Pr3Ni4Ge4 (Immm)

The starting structure is Materials Project mp-1103090.

VASP relaxed the atoms and the lattice in PBE, with PBE PAW potentials (Ni_pv, Ge_d, Pr_3), a 520 eV cutoff, Gaussian smearing of 0.1 eV and 6×6×6 k-points along the computed cell's own vectors. The spins are collinear and spin–orbit coupling is left out, so no moment has an orbital part. An atom's moment is the part within a sphere round it, so the atoms' moments needn't add up to the cell's.

Computing times, on virtual CPUs of a shared Intel Xeon server
Method | k-points | Work | Runs | Total CPU time
PBE (VASP) | 6×6×6 | 1 cell of 11 atoms, relaxed | 6 | 7.2 h
A total includes any relaxation, mostly from another method's geometry, and further runs for band edges, spin states, other properties or references, whose cells and meshes can differ.

The 4f electrons of Pr are frozen in the core, as in Pr³⁺, so no computed moment includes theirs. By Hund's rules the free ion has 3.2 μB, from spin and orbit together, and a crystal's field can lower that. The PBE formation energy is against the pure elements, each relaxed by the same method, and has no fitted corrections. In a test on known compounds, such values lay typically 0.05 eV per atom from measured enthalpies, and over 0.18 in one case of ten. It doesn't show whether the crystal is stable against other compounds.

The crystal is orthorhombic, Immm (No. 71), with a = 4.157 Å, b = 4.191 Å, c = 23.993 Å. These and the sites are of the conventional cell, and the computed one has 11 atoms.

Element | Site | Position | Spin moment in PBE, without the 4f electrons of Pr (μB)
Ni | 4i | 0, 0, 0.2489 | 0.00
Ni | 4j | 1/2, 0, 0.0989 | 0.00
Ge | 4j | 1/2, 0, 0.1991 | 0.00
Ge | 4i | 0, 0, 0.4466 | 0.00
Pr | 4j | 0, 1/2, 0.1506 | 0.00
Pr | 2a | 0, 0, 0 | 0.00

Net spin moment of the 11-atom cell, without the 4f electrons of Pr: PBE gives 0.00 μB
Formation energy: PBE gives −0.701 eV/atom
Volume: PBE gives 19.00 Å³ per atom

In PBE the state given has no atom with a moment of 0.1 μB or more, and no gap or one of under 0.1 eV. Its spins started with sizes of 1.5 μB on Ni. The crystal was first relaxed from a start with parallel spins, and two other patterns of signs were then tried at that geometry. Both ended with much the same moments as the first. An order that wasn't tried may lie lower. The relaxation kept the symmetry of the atoms and their starting spins. Any distortions of under 0.02 Å were then averaged out.